Relaxed structures: NS

In NS, every S atom was replaced by O, Se or Te. Each began in the structure of NS, and the atoms and the lattice relaxed within its symmetry.

NS (P21/c), unstable to distortion according to a learned potential, relaxed in rev-vdW-DF2 (VASP):
{"group": "P2_1/c", "cell": {"a": 4.36, "b": 3.719, "c": 8.222, "beta": 105.8}, "sites": [["N", "4e", 0.1805, 0.5556, 0.9218], ["S", "4e", 0.208, 0.1287, 0.6084]]}

NS (P21/c), unstable to distortion according to a learned potential, relaxed in r2SCAN+D3(BJ) (VASP):
{"group": "P2_1/c", "cell": {"a": 4.394, "b": 3.721, "c": 8.305, "beta": 106.27}, "sites": [["N", "4e", 0.1774, 0.5519, 0.9226], ["S", "4e", 0.2046, 0.1235, 0.6071]]}

NS (P21/c), unstable to distortion according to a learned potential, relaxed in vdW-DF2 (SIESTA):
{"group": "P2_1/c", "cell": {"a": 4.58, "b": 3.909, "c": 8.291, "beta": 106.23}, "sites": [["N", "4e", 0.1757, 0.553, 0.9185], ["S", "4e", 0.2056, 0.1369, 0.61]]}

NO (P21/c), relaxed in rev-vdW-DF2 (VASP):
{"group": "P2_1/c", "cell": {"a": 4.423, "b": 3.684, "c": 7.633, "beta": 120.25}, "sites": [["N", "4e", 0.1368, 0.556, 0.9334], ["O", "4e", 0.1934, 0.1336, 0.6023]]}

NO (P21/c), relaxed in r2SCAN+D3(BJ) (VASP) (doubtful: it relaxed to a cell whose proportions differ from the given one's by over 8%):
{"group": "P2_1/c", "cell": {"a": 4.381, "b": 3.447, "c": 7.861, "beta": 118.53}, "sites": [["N", "4e", 0.1363, 0.5393, 0.9323], ["O", "4e", 0.1926, 0.1235, 0.6028]]}

NSe (P21/c), relaxed in rev-vdW-DF2 (VASP):
{"group": "P2_1/c", "cell": {"a": 4.427, "b": 4.76, "c": 7.173, "beta": 109.0}, "sites": [["N", "4e", 0.1919, 0.59, 0.9181], ["Se", "4e", 0.228, 0.1739, 0.6094]]}

NSe (P21/c), relaxed in r2SCAN+D3(BJ) (VASP):
{"group": "P2_1/c", "cell": {"a": 4.466, "b": 4.84, "c": 7.158, "beta": 110.08}, "sites": [["N", "4e", 0.188, 0.5894, 0.9199], ["Se", "4e", 0.2227, 0.1704, 0.6072]]}

NTe (Cmcm), relaxed in rev-vdW-DF2 (VASP) (doubtful):
{"group": "Cmcm", "cell": {"a": 3.341, "b": 10.597, "c": 4.263}, "sites": [["N", "4c", 0, 0.4289, 0.75], ["Te", "4c", 0, 0.382, 0.25]]}

NTe (Cmcm), relaxed in r2SCAN+D3(BJ) (VASP):
{"group": "Cmcm", "cell": {"a": 3.301, "b": 10.7, "c": 4.21}, "sites": [["N", "4c", 0, 0.4307, 0.75], ["Te", "4c", 0, 0.3844, 0.25]]}
